Mg3Zn3GaAl3O12 (Cm)

This crystal was derived from Zn6GaAl3O12 (Cm; itself made from Zn3InGaO6 by substitution) by replacing 50% of the Zn by Mg in an ordered pattern.

The geometry is from PBE (our DFT code, 420 eV cutoff) under symmetry constraints. Single-point runs followed with the hybrid HSE06@PBE (GPAW). Values from the machine-learned potential MACE-MPA-0 follow a separate relaxation.

Computing times, on virtual CPUs of a shared Intel Xeon (Granite Rapids) server
Method | k-points | One run
PBE (our DFT code) | 7×4×7 | 5 min on 2 CPUs
r2SCAN+D3(BJ)-ATM (our DFT code) | 7×4×7 | 7.5 min on 6 CPUs
HSE06@PBE (GPAW) | 4×2×4 | not given
MACE-MPA-0 | n/a | 1.1 s on 1 CPU
One run is the wall time to compute the 22-atom cell from scratch, at fixed geometry with those k-points, plus any analysis of its bands, orbitals and charges, which differs between methods.

The crystal is monoclinic (Cm). Its primitive cell in POSCAR format:
Mg3Zn3GaAl3O12
1.0
0 3.1871 0
5.4825 0 0.0026
-0.9205 -1.5935 -13.8382
O Al Mg Zn Ga
12 3 3 3 1
Direct
0.3706 0.4547 0.7412
0.1311 0.0433 0.2622
0.276 0.0933 0.5521
0.2055 0.4134 0.4109
0.0351 0.3453 0.0702
0.4694 0.1565 0.9389
0.8732 0.961 0.7463
0.6341 0.54 0.2682
0.7741 0.593 0.5481
0.7019 0.8925 0.4039
0.5362 0.8416 0.0723
0.9694 0.6566 0.9388
0.0027 0.9993 0.0054
0.7043 0.5674 0.4086
0.5025 0.5008 0.005
0.3975 0.133 0.7951
0.2985 0.4393 0.5969
0.6089 0.8666 0.2178
0.1068 0.3696 0.2136
0.8971 0.6306 0.7943
0.8015 0.9323 0.6031
0.2036 0.0699 0.4071

At 0 K, MACE-MPA-0 finds no imaginary vibration at the zone centre. Its PBE energy of mixing from Zn6GaAl3O12 and Mg6GaAl3O12 in the Cm structure is −4 meV/atom.

Method | Band gap (eV) | Formation energy (eV/atom) | Volume per atom (Å³) | Bulk modulus (GPa)
PBE | 2.42 | −2.255 | 10.99 | n/a
HSE06@PBE | 4.23 | n/a | n/a | n/a
MACE-MPA-0 | n/a | −2.415 | 11.03 | 155

In PBE the gap is direct; the valence edge is mainly O p.